Orthorhombic CoNiGeSi from first principles

The starting structure is that of NiGe (Pnma), with 1/2 of the Ge replaced by Si and 1/2 of the Ni replaced by Co in one ordered arrangement.

Method
PBE: plane-wave DFT (GPAW), gave the structure
MACE-MPA-0: machine-learned potential, relaxed for itself

Computing times, on virtual CPUs of a shared server
Method | k-points | One run
PBE (GPAW) | 12×7×7 | 3 min on 6 CPUs
MACE-MPA-0 | n/a | under 1 s on 1 CPU
One run is the wall time to compute the 8-atom cell from scratch, at fixed geometry with those k-points, plus any analysis of its bands, orbitals and charges, which differs between methods.

The density of states is a broadened average over interpolated bands, and can be 20% or more from the value at the Fermi level itself. The properties listed below are for a state with no moment on Co or Ni.

Structure
The crystal is orthorhombic (Pmc21). Its primitive cell in POSCAR format:
CoNiGeSi
1.0
3.2722 0 0
0 5.9008 0
0 0 5.2869
Si Co Ni Ge
2 2 2 2
Direct
0.5 0.8372 0.3079
0.5 0.1628 0.8079
0 0.0522 0.5067
0 0.9478 0.0067
0.5 0.4372 0.5007
0.5 0.5628 0.0007
0 0.6786 0.6846
0 0.3214 0.1846

Properties
Property | Method and value
Formation energy (eV/atom) | PBE gives −0.387, MACE-MPA-0 gives −0.400
Volume per atom (Å³) | PBE gives 12.76, MACE-MPA-0 gives 12.63
Bulk modulus (GPa) | MACE-MPA-0 gives 165
Density of states at E_F (states/eV per atom) | PBE gives 0.36

It has no band gap in PBE, and the states at the Fermi level are mainly Co d and Ni d.

Stability
At 0 K, MACE-MPA-0 finds no imaginary vibration in a supercell of 32 atoms.